Relaxed structures: Ta6AlSiC4

In Ta6AlSiC4, every Al atom was replaced by Ti, Zr or Hf. Each began in the structure of Ta6AlSiC4, and the atoms and the lattice relaxed within its symmetry.

Ta6ZrSiC4 (P-6m2), held on the lattice of Ta6AlSiC4, relaxed in PBE (VASP):
{"group": "P-6m2", "cell": {"a": 3.124, "c": 18.707}, "sites": [["C", "2h", "1/3", "2/3", 0.3033], ["C", "2i", "2/3", "1/3", 0.1655], ["Si", "1a", 0, 0, 0], ["Ta", "2g", 0, 0, 0.2344], ["Ta", "2h", "1/3", "2/3", 0.1005], ["Ta", "2i", "2/3", "1/3", 0.3678], ["Zr", "1b", 0, 0, 0.5]]}
